Relaxed structures: In5GaAs2Sb4

Films of In5GaAs2Sb4 with (100) faces were cut to different thicknesses. Each has the bulk's composition, and bare surfaces. Indices refer to the conventional cell of the ordered crystal (C2). The in-plane lattice was held at the bulk's, and all atoms relaxed.

In5GaAs2Sb4 (C2), relaxed in PBEsol:
{"group": "C2", "cell": {"a": 14.123, "b": 6.288, "c": 8.915, "beta": 108.38}, "sites": [["As", "4c", 0.0009, 0.0973, 0.7615], ["Ga", "2a", 0, 0.3119, 0], ["In", "2b", 0, 0.3154, 0.5], ["In", "4c", 0.1566, 0.8445, 0.3228], ["In", "4c", 0.1574, 0.8436, 0.834], ["Sb", "4c", 0.1592, 0.5648, 0.079], ["Sb", "4c", 0.166, 0.5861, 0.5833]]}

In5GaAs2Sb4 (C2), relaxed in r2SCAN+D3(BJ)-ATM:
{"group": "C2", "cell": {"a": 14.13, "b": 6.297, "c": 8.916, "beta": 108.36}, "sites": [["As", "4c", 0.001, 0.0972, 0.7619], ["Ga", "2a", 0, 0.3119, 0], ["In", "2b", 0, 0.3148, 0.5], ["In", "4c", 0.1566, 0.8449, 0.3228], ["In", "4c", 0.1575, 0.8438, 0.834], ["Sb", "4c", 0.159, 0.5647, 0.0789], ["Sb", "4c", 0.1658, 0.586, 0.5832]]}

The (100) surface of In5GaAs2Sb4 (C2), 6.7 Å film, relaxed in r2SCAN:
12
Lattice="6.3237 0 0 0 8.9543 0 0 0 17.4487" pbc="T T F"
Sb 0.549 2.241 6.169
Sb 0.342 6.718 6.321
In 1.951 4.516 6.991
In 1.951 8.92 6.991
In 5.494 2.241 8.724
As 3.975 4.573 8.724
Ga 5.428 6.718 8.724
As 3.975 8.863 8.724
In 1.951 4.516 10.458
In 1.951 8.92 10.458
Sb 0.342 6.718 11.128
Sb 0.549 2.241 11.28

The (100) surface of In5GaAs2Sb4 (C2), 6.7 Å film, relaxed in PBEsol:
12
Lattice="6.2884 0 0 0 8.915 0 0 0 17.4487" pbc="T T F"
Sb 0.54 2.231 6.167
Sb 0.33 6.688 6.325
In 1.931 4.493 7.017
In 1.93 8.883 7.017
In 5.486 2.231 8.724
As 3.965 4.552 8.724
Ga 5.418 6.689 8.724
As 3.965 8.825 8.724
In 1.93 4.494 10.432
In 1.931 8.884 10.432
Sb 0.33 6.689 11.123
Sb 0.54 2.231 11.281

The (100) surface of In5GaAs2Sb4 (C2), 6.7 Å film, relaxed in r2SCAN+D3(BJ)-ATM:
12
Lattice="6.296 0 0 0 8.9162 0 0 0 17.4487" pbc="T T F"
Sb 0.541 2.231 6.167
Sb 0.333 6.689 6.321
In 1.945 4.497 6.992
In 1.945 8.882 6.992
In 5.475 2.231 8.724
As 3.961 4.554 8.724
Ga 5.407 6.689 8.724
As 3.961 8.825 8.724
In 1.945 4.497 10.457
In 1.945 8.882 10.457
Sb 0.333 6.689 11.128
Sb 0.541 2.231 11.282

The (100) surface of In5GaAs2Sb4 (C2), 13.4 Å film, relaxed in r2SCAN:
24
Lattice="6.3237 0 0 0 8.9543 0 0 0 24.1498" pbc="T T F"
Sb 0.535 2.243 6.145
Sb 0.275 6.716 6.327
In 1.813 4.524 7.141
In 1.809 8.913 7.132
In 5.292 2.237 8.528
Ga 5.251 6.722 8.631
As 3.889 4.576 8.745
As 3.878 8.86 8.742
Sb 0.518 6.714 10.807
Sb 0.618 2.245 10.853
In 2.289 4.513 10.887
In 2.29 8.923 10.899
Sb 3.78 0 13.297
In 5.451 2.276 13.251
Sb 3.68 4.486 13.343
In 5.451 6.687 13.263
As 0.716 2.34 15.408
As 0.727 6.624 15.405
Ga 2.09 4.478 15.519
In 2.13 0.008 15.621
In 4.971 2.287 17.018
In 4.975 6.676 17.009
Sb 3.437 4.484 17.823
Sb 3.697 0.002 18.005

The (100) surface of In5GaAs2Sb4 (C2), 13.4 Å film, relaxed in PBEsol:
24
Lattice="6.2884 0 0 0 8.915 0 0 0 24.1498" pbc="T T F"
Sb 0.534 2.234 6.172
Sb 0.272 6.687 6.352
In 1.791 4.504 7.194
In 1.787 8.875 7.183
In 5.265 2.227 8.542
Ga 5.226 6.693 8.649
As 3.877 4.554 8.768
As 3.864 8.824 8.766
Sb 0.517 6.684 10.812
Sb 0.612 2.235 10.856
In 2.277 4.491 10.894
In 2.276 8.886 10.907
In 5.42 2.264 13.243
Sb 3.756 0 13.294
Sb 3.661 4.466 13.338
In 5.421 6.659 13.256
As 0.72 2.327 15.384
As 0.733 6.597 15.381
Ga 2.082 4.457 15.501
In 2.121 0.009 15.608
In 4.932 2.276 16.967
In 4.935 6.647 16.955
Sb 3.416 4.464 17.798
Sb 3.678 0.001 17.978

The (100) surface of In5GaAs2Sb4 (C2), 13.4 Å film, relaxed in r2SCAN+D3(BJ)-ATM:
24
Lattice="6.296 0 0 0 8.9162 0 0 0 24.1498" pbc="T T F"
Sb 0.53 2.234 6.153
Sb 0.267 6.688 6.336
In 1.802 8.874 7.147
In 1.805 4.505 7.156
In 5.269 2.227 8.536
Ga 5.23 6.693 8.641
As 3.874 4.556 8.759
As 3.862 8.822 8.757
Sb 0.516 6.685 10.809
Sb 0.615 2.235 10.853
In 2.281 4.493 10.894
In 2.281 8.885 10.907
In 5.429 2.267 13.243
Sb 3.763 0 13.296
Sb 3.664 4.467 13.341
In 5.429 6.659 13.256
As 0.714 2.33 15.393
As 0.726 6.596 15.391
Ga 2.082 4.459 15.509
In 2.121 0.009 15.614
In 4.95 2.278 17.003
In 4.953 6.647 16.994
Sb 3.415 4.464 17.814
Sb 3.678 0.002 17.997

The (100) surface of In5GaAs2Sb4 (C2), 20.1 Å film, relaxed in r2SCAN:
36
Lattice="6.3237 0 0 0 8.9543 0 0 0 30.8509" pbc="T T F"
Sb 0.499 2.247 6.137
Sb 0.241 6.712 6.32
In 1.787 4.524 7.125
In 1.778 8.912 7.102
In 5.27 2.238 8.532
Ga 5.228 6.722 8.631
As 3.863 4.576 8.729
As 3.85 8.86 8.705
In 2.242 4.512 10.85
Sb 0.478 6.715 10.819
In 2.25 8.925 10.847
Sb 0.577 2.245 10.87
Sb 3.78 0.001 13.217
In 5.412 2.293 13.286
Sb 3.644 4.487 13.303
In 5.411 6.672 13.291
In 2.043 0.005 15.425
As 0.667 2.346 15.427
Ga 2.025 4.482 15.425
As 0.667 6.617 15.424
Sb 3.644 4.476 17.548
Sb 3.78 0.008 17.634
In 5.411 2.292 17.56
In 5.412 6.67 17.565
In 2.25 0.039 20.004
Sb 0.478 2.249 20.032
In 2.242 4.451 20.001
Sb 0.577 6.719 19.981
As 3.85 0.103 22.146
As 3.863 4.387 22.122
Ga 5.228 2.242 22.22
In 5.27 6.726 22.319
In 1.778 0.051 23.749
In 1.787 4.439 23.726
Sb 0.241 2.251 24.531
Sb 0.499 6.716 24.714

The (100) surface of In5GaAs2Sb4 (C2), 20.1 Å film, relaxed in PBEsol:
36
Lattice="6.2884 0 0 0 8.915 0 0 0 30.8509" pbc="T T F"
Sb 0.5 2.239 6.176
Sb 0.238 6.682 6.357
In 1.77 4.505 7.186
In 1.76 8.874 7.161
In 5.245 2.228 8.556
Ga 5.205 6.694 8.662
As 3.839 8.824 8.739
As 3.855 4.555 8.764
Sb 0.476 6.687 10.841
Sb 0.569 2.235 10.888
In 2.231 4.491 10.864
In 2.24 8.888 10.863
Sb 3.754 0 13.227
In 5.38 2.283 13.292
Sb 3.618 4.468 13.309
In 5.381 6.642 13.298
In 2.023 0.004 15.425
As 0.658 2.333 15.426
Ga 2.008 4.462 15.425
As 0.658 6.591 15.425
Sb 3.618 4.456 17.542
Sb 3.754 0.009 17.624
In 5.381 2.282 17.553
In 5.38 6.641 17.559
In 2.24 0.036 19.988
Sb 0.476 2.238 20.01
In 2.231 4.433 19.987
Sb 0.569 6.689 19.962
As 3.839 0.1 22.112
As 3.855 4.369 22.087
Ga 5.205 2.23 22.189
In 5.245 6.696 22.295
In 1.76 0.05 23.69
In 1.77 4.419 23.665
Sb 0.238 2.242 24.494
Sb 0.5 6.685 24.675

The (100) surface of In5GaAs2Sb4 (C2), 20.1 Å film, relaxed in r2SCAN+D3(BJ)-ATM:
36
Lattice="6.296 0 0 0 8.9162 0 0 0 30.8509" pbc="T T F"
Sb 0.492 2.237 6.159
Sb 0.232 6.682 6.343
In 1.77 8.873 7.13
In 1.78 4.505 7.153
In 5.247 2.227 8.554
Ga 5.206 6.693 8.655
As 3.834 8.822 8.732
As 3.849 4.556 8.755
Sb 0.476 6.686 10.836
Sb 0.573 2.234 10.886
In 2.234 4.492 10.868
In 2.242 8.886 10.866
Sb 3.764 0 13.227
In 5.389 2.284 13.294
Sb 3.627 4.468 13.312
In 5.39 6.642 13.3
In 2.031 0.004 15.425
As 0.666 2.337 15.426
Ga 2.016 4.463 15.425
As 0.666 6.588 15.425
Sb 3.627 4.457 17.539
Sb 3.764 0.009 17.623
In 5.39 2.283 17.551
In 5.389 6.641 17.557
In 2.242 0.039 19.985
Sb 0.476 2.239 20.015
In 2.234 4.433 19.983
Sb 0.573 6.691 19.965
As 3.834 0.103 22.119
As 3.849 4.369 22.095
Ga 5.206 2.232 22.195
In 5.247 6.698 22.297
In 1.77 0.052 23.721
In 1.78 4.42 23.698
Sb 0.232 2.243 24.508
Sb 0.492 6.688 24.692
